Relaxed structures: Ni2AuCuSn4

The Cu and Au atoms of Ni2AuCuSn4 were arranged in different patterns on the sites that they share. All patterns used one cell of 24 atoms with 6 of these sites, and the atoms and the lattice relaxed.

Ni2AuCuSn4 (P312), relaxed in PBEsol:
{"group": "P312", "cell": {"a": 7.018, "c": 10.35}, "sites": [["Au", "1c", "1/3", "2/3", 0], ["Au", "1e", "2/3", "1/3", 0], ["Au", "1f", "2/3", "1/3", 0.5], ["Cu", "1a", 0, 0, 0], ["Cu", "1b", 0, 0, 0.5], ["Cu", "1d", "1/3", "2/3", 0.5], ["Ni", "2g", 0, 0, 0.2516], ["Ni", "2h", "1/3", "2/3", 0.2558], ["Ni", "2i", "2/3", "1/3", 0.251], ["Sn", "6l", 0.0001, 0.3262, 0.1425], ["Sn", "6l", 0.0091, 0.333, 0.634]]}

Ni2AuCuSn4 (P312), relaxed in r2SCAN+rVV10:
{"group": "P312", "cell": {"a": 7.019, "c": 10.375}, "sites": [["Au", "1c", "1/3", "2/3", 0], ["Au", "1e", "2/3", "1/3", 0], ["Au", "1f", "2/3", "1/3", 0.5], ["Cu", "1a", 0, 0, 0], ["Cu", "1b", 0, 0, 0.5], ["Cu", "1d", "1/3", "2/3", 0.5], ["Ni", "2g", 0, 0, 0.2515], ["Ni", "2h", "1/3", "2/3", 0.2559], ["Ni", "2i", "2/3", "1/3", 0.251], ["Sn", "6l", 0.0001, 0.3263, 0.143], ["Sn", "6l", 0.0091, 0.333, 0.6345]]}

Ni2AuCuSn4 (P-31m), relaxed in PBEsol:
{"group": "P-31m", "cell": {"a": 7.03, "c": 10.316}, "sites": [["Au", "1b", 0, 0, 0.5], ["Au", "2c", "1/3", "2/3", 0], ["Cu", "1a", 0, 0, 0], ["Cu", "2d", "1/3", "2/3", 0.5], ["Ni", "2e", 0, 0, 0.2463], ["Ni", "4h", "1/3", "2/3", 0.2558], ["Sn", "6k", 0, 0.3268, 0.1429], ["Sn", "6k", 0, 0.3425, 0.6341]]}

Ni2AuCuSn4 (P-31m), relaxed in r2SCAN+rVV10:
{"group": "P-31m", "cell": {"a": 7.032, "c": 10.338}, "sites": [["Au", "1b", 0, 0, 0.5], ["Au", "2c", "1/3", "2/3", 0], ["Cu", "1a", 0, 0, 0], ["Cu", "2d", "1/3", "2/3", 0.5], ["Ni", "2e", 0, 0, 0.2461], ["Ni", "4h", "1/3", "2/3", 0.2559], ["Sn", "6k", 0, 0.327, 0.1435], ["Sn", "6k", 0, 0.3424, 0.6347]]}
